Relaxed structures: In2SeS

Sheets with different numbers of (0001) layers were taken from layered In2SeS, stacked as in the bulk. Indices refer to the conventional cell of the ordered crystal (P63mc). Each sheet stands free in vacuum, and its atoms and in-plane lattice relaxed.

In2SeS (P63mc), relaxed in r2SCAN+D3(BJ)-ATM+SOC (our DFT code):
{"group": "P6_3mc", "cell": {"a": 3.951, "c": 33.297}, "sites": [["In", "2a", 0, 0, 0.0388], ["In", "2a", 0, 0, 0.4551], ["In", "2b", "1/3", "2/3", 0.213], ["In", "2b", "1/3", "2/3", 0.2968], ["S", "2a", 0, 0, 0.3303], ["S", "2b", "1/3", "2/3", 0.4216], ["Se", "2a", 0, 0, 0.1739], ["Se", "2b", "1/3", "2/3", 0.578]]}

In2SeS (P63mc), relaxed in HSE06+D3 (VASP):
{"group": "P6_3mc", "cell": {"a": 3.953, "c": 33.809}, "sites": [["In", "2a", 0, 0, 0.0387], ["In", "2a", 0, 0, 0.4562], ["In", "2b", "1/3", "2/3", 0.2131], ["In", "2b", "1/3", "2/3", 0.2957], ["S", "2a", 0, 0, 0.3284], ["S", "2b", "1/3", "2/3", 0.4235], ["Se", "2a", 0, 0, 0.175], ["Se", "2b", "1/3", "2/3", 0.5769]]}

A sheet of In2SeS (P63mc), 1 layer, relaxed in r2SCAN+D3(BJ) (our DFT code):
4
Lattice="3.9403 0 0 -1.9701 3.4124 0 0 0 18.2958" pbc="T T F"
Se 0 0 6.536
In 0 2.275 7.848
In 0 2.275 10.638
S 0 0 11.769

A sheet of In2SeS (P63mc), 1 layer, relaxed in rVV10 (our DFT code):
4
Lattice="4.0109 0 0 -2.0054 3.4735 0 0 0 18.2958" pbc="T T F"
Se 0 0 6.488
In 0 2.316 7.829
In 0 2.316 10.663
S 0 0 11.812

A sheet of In2SeS (P63mc), 1 layer, relaxed in r2SCAN+D3(BJ)-ATM+SOC (our DFT code):
4
Lattice="3.9407 0 0 -1.9703 3.4127 0 0 0 18.2958" pbc="T T F"
Se 0 0 6.538
In 0 2.275 7.849
In 0 2.275 10.637
S 0 0 11.767

A sheet of In2SeS (P63mc), 1 layer, relaxed in HSE06+D3 (VASP):
4
Lattice="3.9446 0 0 -1.9723 3.4161 0 0 0 18.2958" pbc="T T F"
Se 0 0 6.549
In 0 2.277 7.847
In 0 2.277 10.64
S 0 0 11.755

A sheet of In2SeS (P63mc), 2 layers, relaxed in r2SCAN+D3(BJ) (our DFT code):
8
Lattice="3.946 0 0 -1.973 3.4174 0 0 0 26.4941" pbc="T T F"
Se 0 0 6.522
In 0 2.278 7.83
In 0 2.278 10.619
S 0 0 11.738
S 0 2.278 14.754
In 0 0 15.873
In 0 0 18.662
Se 0 2.278 19.971

A sheet of In2SeS (P63mc), 2 layers, relaxed in rVV10 (our DFT code):
8
Lattice="4.0219 0 0 -2.0109 3.4831 0 0 0 26.4941" pbc="T T F"
Se 0 0 6.486
In 0 2.322 7.821
In 0 2.322 10.656
S 0 0 11.792
S 0 2.322 14.7
In 0 0 15.836
In 0 0 18.672
Se 0 2.322 20.007

A sheet of In2SeS (P63mc), 2 layers, relaxed in r2SCAN+D3(BJ)-ATM+SOC (our DFT code):
8
Lattice="3.9479 0 0 -1.9739 3.4189 0 0 0 26.4941" pbc="T T F"
Se 0 0 6.51
In 0 2.279 7.817
In 0 2.279 10.605
S 0 0 11.724
S 0 2.279 14.769
In 0 0 15.887
In 0 0 18.675
Se 0 2.279 19.982

A sheet of In2SeS (P63mc), 2 layers, relaxed in HSE06+D3 (VASP):
8
Lattice="3.9486 0 0 -1.9743 3.4195 0 0 0 26.4941" pbc="T T F"
Se 0 0 6.436
In 0 2.28 7.733
In 0 2.28 10.524
S 0 0 11.631
S 0 2.28 14.861
In 0 0 15.968
In 0 0 18.76
Se 0 2.28 20.057

A sheet of In2SeS (P63mc), 4 layers, relaxed in r2SCAN+D3(BJ) (our DFT code):
16
Lattice="3.9483 0 0 -1.9741 3.4193 0 0 0 42.9851" pbc="T T F"
Se 0 0 6.5
In 0 2.28 7.807
In 0 2.28 10.596
S 0 0 11.713
S 0 2.28 14.715
In 0 0 15.831
In 0 0 18.618
Se 0 2.28 19.922
Se 0 0 23.059
In 1.974 1.14 24.363
In 1.974 1.14 27.151
S 0 0 28.267
S 1.974 1.14 31.272
In 0 0 32.389
In 0 0 35.178
Se 1.974 1.14 36.485

A sheet of In2SeS (P63mc), 4 layers, relaxed in rVV10 (our DFT code):
16
Lattice="4.0269 0 0 -2.0134 3.4874 0 0 0 42.9851" pbc="T T F"
Se 0 0 6.487
In 0 2.325 7.819
In 0 2.325 10.655
S 0 0 11.789
S 0 2.325 14.692
In 0 0 15.824
In 0 0 18.66
Se 0 2.325 19.994
Se 0 0 22.991
In 2.013 1.162 24.323
In 2.013 1.162 27.16
S 0 0 28.292
S 2.013 1.162 31.194
In 0 0 32.327
In 0 0 35.163
Se 2.013 1.162 36.496

A sheet of In2SeS (P63mc), 4 layers, relaxed in r2SCAN+D3(BJ)-ATM+SOC (our DFT code):
16
Lattice="3.9501 0 0 -1.9751 3.4209 0 0 0 42.9851" pbc="T T F"
Se 0 0 6.433
In 0 2.281 7.738
In 0 2.281 10.527
S 0 0 11.644
S 0 2.281 14.686
In 0 0 15.802
In 0 0 18.591
Se 0 2.281 19.895
Se 0 0 23.089
In 1.975 1.14 24.393
In 1.975 1.14 27.182
S 0 0 28.298
S 1.975 1.14 31.339
In 0 0 32.456
In 0 0 35.245
Se 1.975 1.14 36.55

A sheet of In2SeS (P63mc), 4 layers, relaxed in HSE06+D3 (VASP):
16
Lattice="3.9501 0 0 -1.9751 3.4209 0 0 0 42.9851" pbc="T T F"
Se 0 0 6.248
In 0 2.281 7.545
In 0 2.281 10.337
S 0 0 11.442
S 0 2.281 14.645
In 0 0 15.751
In 0 0 18.542
Se 0 2.281 19.835
Se 0 0 23.146
In 1.975 1.14 24.439
In 1.975 1.14 27.231
S 0 0 28.335
S 1.975 1.14 31.544
In 0 0 32.649
In 0 0 35.441
Se 1.975 1.14 36.738
